Crystal record: Sr4Ir4Ga2SnGe (I4mm)

Sr4Ir4Ga2SnGe was derived from Sr2Ir2GaGe (P4mm) by replacing 50% of the Ge by Si in an ordered pattern, then replacing Si by Sn.

The geometry is from r2SCAN (VASP, 500 eV cutoff) under symmetry constraints. Values from PBEsol (Quantum ESPRESSO) and the machine-learned potential PET-OMAD-S follow a separate relaxation.

Computing times, on virtual CPUs of a shared Intel Xeon server
Method | k-points | One run
r2SCAN (VASP) | 6×6×6 | not given
r2SCAN (GPAW) | 6×6×6 | 8.2 min on 8 CPUs
PBEsol (Quantum ESPRESSO) | 6×6×6 | not given
SCAN (VASP) | 6×6×6 | not given
PET-OMAD-S | n/a | under 1 s on 1 CPU
One run is the wall time to compute the 12-atom cell from scratch, at fixed geometry with those k-points, plus any analysis of its bands, orbitals and charges, which differs between methods.

The density of states is a broadened average over interpolated bands, and can be 20% or more from the value at the Fermi level itself. The k-mesh alone can make changes of about 3% in the density of states, so its trend here is hardly resolved.

Method | Formation energy (eV/atom) | Volume per atom (Å³) | Bulk modulus (GPa) | Density of states within 0.4 eV of E_F (states/eV per atom)
r2SCAN | −0.608 | 24.12 | n/a | 0.46
PBEsol | −0.517 | 23.28 | n/a | 0.49
PET-OMAD-S | −0.516 | 23.27 | 51 | n/a

It has no band gap in r2SCAN. r2SCAN-L in the program VASP has no result, as it failed a test of convergence.

At 0 K, PET-OMAD-S finds no imaginary vibration in a supercell of 48 atoms.

Tetragonal, I4mm (No. 107), with a = 6.195 Å, c = 15.080 Å
Ga 4b (0, 1/2, 0.2542)
Sn 2a (0, 0, 0.4340)
Ge 2a (0, 0, 0.9256)
Sr 4b (0, 1/2, 0.4969), 2a (0, 0, 0.1859), 2a (0, 0, 0.6820)
Ir 8c (0.257, 0.257, 0.3393)